Relaxed structures: Re2AlB2

Films of Re2AlB2 with (110) faces were cut to different thicknesses. Each has the bulk's composition, and bare surfaces. Indices refer to the conventional cell of the ordered crystal (Cmmm). The in-plane lattice was held at the bulk's, and all atoms relaxed.

The (110) surface of Re2AlB2 (Cmmm), 5.8 Å film, relaxed in LDA (VASP):
10
Lattice="3.0022 0 0 0 5.9459 0 0 0 18.042" pbc="T T F"
Re 1.501 1.416 6.736
B 0 2.995 7.077
Al 0 5.213 7.12
B 0 1.569 8.21
Re 1.501 3.454 8.744
Re 1.501 0.186 9.298
B 0 2.071 9.832
Al 0 4.372 10.922
B 0 0.645 10.965
Re 1.501 2.224 11.306

The (110) surface of Re2AlB2 (Cmmm), 8.8 Å film, relaxed in LDA (VASP):
15
Lattice="3.0022 0 0 0 5.9459 0 0 0 20.966" pbc="T T F"
Re 1.501 1.278 6.709
B 0 2.816 6.956
Al 0 5.149 7.294
B 0 1.518 8.226
Re 1.501 3.307 8.615
Re 1.501 0.359 9.463
B 0 2.143 9.883
Al 0 4.409 10.483
B 0 0.728 11.083
Re 1.501 2.512 11.503
Re 1.501 5.511 12.351
B 0 1.353 12.74
Al 0 3.668 13.672
B 0 0.055 14.01
Re 1.501 1.593 14.257

The (110) surface of Re2AlB2 (Cmmm), 11.7 Å film, relaxed in LDA (VASP):
20
Lattice="3.0022 0 0 0 5.9459 0 0 0 23.89" pbc="T T F"
Re 1.501 1.283 6.707
B 0 2.822 6.955
Al 0 5.151 7.274
B 0 1.522 8.212
Re 1.501 3.312 8.632
Re 1.501 0.371 9.465
B 0 2.14 9.866
Al 0 4.422 10.485
B 0 0.742 11.082
Re 1.501 2.489 11.517
Re 1.501 5.56 12.373
B 0 1.361 12.808
Al 0 3.627 13.405
B 0 5.909 14.024
Re 1.501 1.731 14.425
Re 1.501 4.736 15.258
B 0 0.581 15.678
Al 0 2.897 16.616
B 0 5.226 16.935
Re 1.501 0.82 17.183
